Tetragonal Ir4CoPtAl6 from first principles

This crystal was built from Ru4CoPtAl6 (P4/mmm; itself made from RuAl by substitution) by replacing Ru by Ir.

How was it computed?
r2SCAN: meta-GGA DFT (VASP), gave the structure
PBEsol: plane-wave DFT (VASP), relaxed for itself
PET-OMat-S: machine-learned potential, relaxed for itself

Computing times, on virtual CPUs of a shared Intel Xeon server
Method | k-points | One run
r2SCAN (VASP) | 12×12×2 | not given
r2SCAN (GPAW) | 12×12×2 | 12 min on 8 CPUs
PBEsol (VASP) | 12×12×2 | not given
LAK (VASP) | 12×12×2 | not given
PET-OMat-S | n/a | under 1 s on 1 CPU
One run is the wall time to compute the 12-atom cell from scratch, at fixed geometry with those k-points, plus any analysis of its bands, orbitals and charges, which differs between methods.

r2SCAN tends to overstate a metal's moments. Bulk Ir4CoPtAl6 was computed with parallel spins. At its relaxed geometry under PBEsol, one antiparallel start ends within 15 meV per magnetic atom, so the true order is left open. That test may not hold for r2SCAN, which finds much larger moments.

Where are the atoms?
data_Ir4CoPtAl6
_symmetry_space_group_name_H-M 'P4/mmm'
_symmetry_Int_Tables_number 123
_cell_length_a 2.939
_cell_length_b 2.939
_cell_length_c 18.454
_cell_angle_alpha 90
_cell_angle_beta 90
_cell_angle_gamma 90
loop_
_atom_site_label
_atom_site_fract_x
_atom_site_fract_y
_atom_site_fract_z
Al1 0 0 0.4087
Al2 0 0 0.24
Al3 0 0 0.0733
Co1 0.5 0.5 0
Ir1 0.5 0.5 0.3237
Ir2 0.5 0.5 0.1567
Pt1 0.5 0.5 0.5

What is known of its stability?
At 0 K, PET-OMat-S finds a vibration that is very soft or unstable.

What does the calculation predict?
Property | r2SCAN | PBEsol | PET-OMat-S
Formation energy (eV/atom) | −0.973 | −0.889 | −0.884
Spin moment per atom (μB) | 0.04 | 0.02 | n/a
Volume per atom (Å³) | 13.29 | 13.23 | 13.57
Bulk modulus (GPa) | n/a | n/a | 208

It has no band gap in r2SCAN.